Relaxed structures: Ga3AlO6

Biaxial strain was applied to Ga3AlO6 in the (0001) plane. Positive strain is tensile. The atoms and the rest of the lattice relaxed, so that the only stress is the imposed one.

Ga3AlO6 (R3), +4.5% biaxial strain in the (0001) plane, relaxed in PBE (VASP):
{"group": "R3", "cell": {"a": 5.226, "c": 13.141}, "sites": [["Al", "3a", 0, 0, 0.648], ["Ga", "3a", 0, 0, 0.1417], ["Ga", "3a", 0, 0, 0.3574], ["Ga", "3a", 0, 0, 0.8621], ["O", "9b", 0.0041, 0.7055, 0.7469], ["O", "9b", 0.0135, 0.3161, 0.25]]}

Ga3AlO6 (R3), +4.5% biaxial strain in the (0001) plane, other dimensions held, relaxed in PBE (VASP):
{"group": "R3", "cell": {"a": 5.226, "c": 13.508}, "sites": [["Al", "3a", 0, 0, 0.649], ["Ga", "3a", 0, 0, 0.1423], ["Ga", "3a", 0, 0, 0.3559], ["Ga", "3a", 0, 0, 0.8611], ["O", "9b", 0.0039, 0.7053, 0.7469], ["O", "9b", 0.0133, 0.3161, 0.2503]]}
